Li4Zn4AsP3 (P-43m)

This crystal was built from LiZnAs (F-43m) by replacing 75% of the As by P in an ordered pattern.

We optimised the atoms and lattice with plane-wave PBE in our DFT code, keeping the symmetry. We then ran the hybrid HSE06@PBE (GPAW) on the result. For comparison we relaxed it with the machine-learned potential PET-OMAD-S.

Computing times, on virtual CPUs of a shared Intel Xeon (Granite Rapids) server
Method | k-points | One run
PBE (our DFT code) | 4×4×4 | 31 s on 1 CPU
r2SCAN (our DFT code) | 4×4×4 | 18 s on 1 CPU
HSE06@PBE (GPAW) | 2×2×2 | not given
PET-OMAD-S | n/a | under 1 s on 1 CPU
One run is the wall time to compute the 12-atom cell from scratch, at fixed geometry with those k-points, plus any analysis of its bands, orbitals and charges, which differs between methods.

The formation energy's elemental references include orthorhombic P.

The crystal is cubic (P-43m). Its primitive cell in POSCAR format:
Li4Zn4AsP3
1.0
0 0 5.8016
5.8016 0 0
0 5.8016 0
Li Zn P As
4 4 3 1
Direct
0.2476 0.2476 0.2524
0.2476 0.7524 0.7476
0.7524 0.2476 0.7476
0.7524 0.7524 0.2524
0.7538 0.7538 0.7462
0.7538 0.2462 0.2538
0.2462 0.7538 0.2538
0.2462 0.2462 0.7462
0 0 0
0 0.5 0.5
0.5 0 0.5
0.5 0.5 0

At 0 K, PBE finds no imaginary vibration at the zone centre. Its PBE energy of mixing from LiZnAs and LiZnP in the F-43m structure is +4 meV/atom.

Band gap (eV): PBE gives 1.06, HSE06@PBE gives 1.70
Formation energy (eV/atom): PBE gives −0.555, PET-OMAD-S gives −0.540
Volume per atom (Å³): PBE gives 16.27, PET-OMAD-S gives 15.62
Bulk modulus (GPa): PBE gives 61, PET-OMAD-S gives 65
Harmonic-mean electron mass (m_e): PBE gives 0.258

In PBE the gap is direct in this ordered cell; the valence edge is mainly P p and As p; the conduction edge is mainly P s and Zn s.